Relaxed structures: Ca3CuRhO6

One point defect at a time was put into Ca3CuRhO6: Rh-on-Ca antisite (site 2 of 2); O interstitial; Li interstitial. The perfect cell has 44 atoms. Its lattice was held, and the atoms relaxed.

Ca3CuRhO6 (C2/c), spin-polarized, relaxed in PBEsol:
{"group": "C2/c", "cell": {"a": 8.971, "b": 9.175, "c": 6.356, "beta": 90.41}, "sites": [["Ca", "4e", 0, 0.0992, 0.75], ["Ca", "8f", 0.1883, 0.4259, 0.8757], ["Cu", "4e", 0, 0.3093, 0.25], ["O", "8f", 0.0514, 0.3432, 0.5432], ["O", "8f", 0.1438, 0.0656, 0.4325], ["O", "8f", 0.2114, 0.3173, 0.2064], ["Rh", "4d", 0.25, 0.25, 0.5]]}

A neutral Rh-on-Ca antisite (site 2 of 2) in Ca3CuRhO6 (C2/c), 44-atom cell, spin-polarized, relaxed in PBEsol:
44
Lattice="-8.9703 0 -0.0999 4.3692 -4.5873 6.4054 4.3692 4.5873 6.4054" pbc="T T T"
Ca -6.144 0.596 0.791
Ca -0.039 -0.891 1.538
Ca -2.874 0.647 2.475
O 1.215 0.576 2.755
O -5.016 1.402 2.849
Rh -2.347 -2.269 3.194
O -4.185 -1.519 3.33
O -1.416 -0.598 3.865
Ca 2.728 -0.68 4.021
O -2.761 1.879 4.396
O 1.822 -2.907 4.507
Cu -4.627 1.764 4.716
Cu -0.067 -2.877 4.776
Ca -0.016 0.98 4.764
O -1.988 -2.948 5.049
O 2.405 1.706 5.025
Ca 1.603 3.928 5.571
Rh -2.039 -1.096 5.76
O -3.265 4.085 5.91
O 1.132 -0.607 5.989
O -0.531 3.047 6.031
O 3.82 -1.405 6.124
Rh -2.417 2.331 6.285
Rh 2.091 -2.3 6.391
O 0.351 -3.259 6.649
O -1.616 0.56 6.646
O -4.277 1.673 6.601
O 3.071 -3.968 6.822
Ca 2.669 0.703 7.159
O -2.763 -1.711 7.508
O 1.754 2.954 7.73
Cu 4.319 -1.714 7.924
Cu -0.148 2.801 7.912
Ca -0.051 -0.971 8.056
O -2.014 2.872 8.176
O 2.414 -1.685 8.254
Ca 5.962 0.69 8.785
O 1.146 0.627 9.075
O 3.84 1.515 9.324
Rh -2.423 -2.287 9.444
O 4.77 -1.39 9.767
O -1.47 -0.567 9.889
Ca 2.617 -0.665 10.329
Ca -0.224 0.978 11.122

A neutral O interstitial in Ca3CuRhO6 (C2/c), 44-atom cell, spin-polarized, relaxed in PBEsol:
45
Lattice="-8.9703 0 -0.0999 4.3692 -4.5873 6.4054 4.3692 4.5873 6.4054" pbc="T T T"
Ca -0.019 -0.878 1.613
Ca -2.955 0.687 2.331
O 1.18 0.731 2.652
O -5.056 1.429 2.834
Rh -2.34 -2.248 3.131
O -4.147 -1.421 3.391
O -1.473 -0.522 3.487
Ca 2.622 -0.635 3.974
O -2.698 1.741 4.449
O 1.918 -2.963 4.543
Ca -0.321 1.213 4.511
Cu -4.614 1.754 4.708
Cu -0.052 -2.779 4.77
O -2.003 -2.851 4.995
O 0.458 -0.75 5.03
O 2.433 1.646 5.057
Ca -2.859 -0.632 5.519
Ca 1.565 3.925 5.571
O -3.32 4.036 5.866
O 3.993 -1.516 6.148
O -0.64 3.241 6.052
O 1.32 -0.676 6.173
Rh -2.405 2.357 6.326
Rh 2.22 -2.39 6.439
O -4.166 1.47 6.578
O 0.391 -3.169 6.665
O 3.097 -4.075 6.808
O -1.412 0.705 6.784
Ca -1.826 -3.854 7.092
Ca 2.702 0.799 7.219
O -2.655 -1.568 7.642
O 1.679 2.919 7.669
Cu -0.216 2.855 7.929
Cu 4.406 -1.694 7.997
Ca -0.21 -0.872 7.989
O -2.127 2.975 8.199
O 2.53 -1.745 8.312
Ca 6.01 0.729 8.841
O 1.118 0.618 9.1
O 3.834 1.495 9.286
Rh -2.419 -2.244 9.498
O 4.799 -1.299 9.851
O -1.43 -0.609 9.972
Ca 2.6 -0.565 10.349
Ca -0.213 0.956 11.103

A neutral Li interstitial in Ca3CuRhO6 (C2/c), 44-atom cell, spin-polarized, relaxed in PBEsol:
45
Lattice="-8.9703 0 -0.0999 4.3692 -4.5873 6.4054 4.3692 4.5873 6.4054" pbc="T T T"
Li -0.658 1.139 2.33
Ca -3.094 0.55 2.357
O 1.114 0.644 2.764
O -5.107 1.369 2.873
Rh -2.285 -2.246 3.144
O -4.106 -1.434 3.395
O -1.345 -0.475 3.495
Ca 2.69 -0.678 3.997
O -2.743 1.647 4.45
O 1.856 -2.921 4.554
Cu -4.64 1.748 4.732
Cu -0.061 -2.822 4.797
O -1.97 -2.839 5.034
Ca -0.01 0.902 4.957
O 2.394 1.671 5.089
Ca -2.882 -0.645 5.517
Ca 1.595 3.936 5.602
O -3.297 3.985 5.865
O 1.175 -0.66 6.009
O -0.574 3.107 6.034
O 3.908 -1.389 6.109
Rh -2.374 2.278 6.305
Rh 2.164 -2.335 6.435
O -4.173 1.43 6.599
O 0.37 -3.221 6.678
O -1.393 0.609 6.803
O 3.143 -4.015 6.925
Ca -1.864 -3.885 7.123
Ca 2.629 0.689 7.188
O -2.646 -1.621 7.637
O 1.731 2.89 7.67
Cu 4.417 -1.469 7.941
Cu -0.176 2.777 7.92
Ca 4.388 3.47 7.933
Ca -0.155 -0.936 7.987
O -2.088 2.931 8.184
O 2.522 -1.775 8.328
Ca -2.897 0.711 8.761
O 1.159 0.612 9.138
O 3.891 1.506 9.319
Rh 6.513 -2.269 9.616
O 4.788 -1.287 9.826
O -1.43 -0.625 9.99
Ca 2.613 -0.668 10.376
Ca -0.182 0.927 11.133
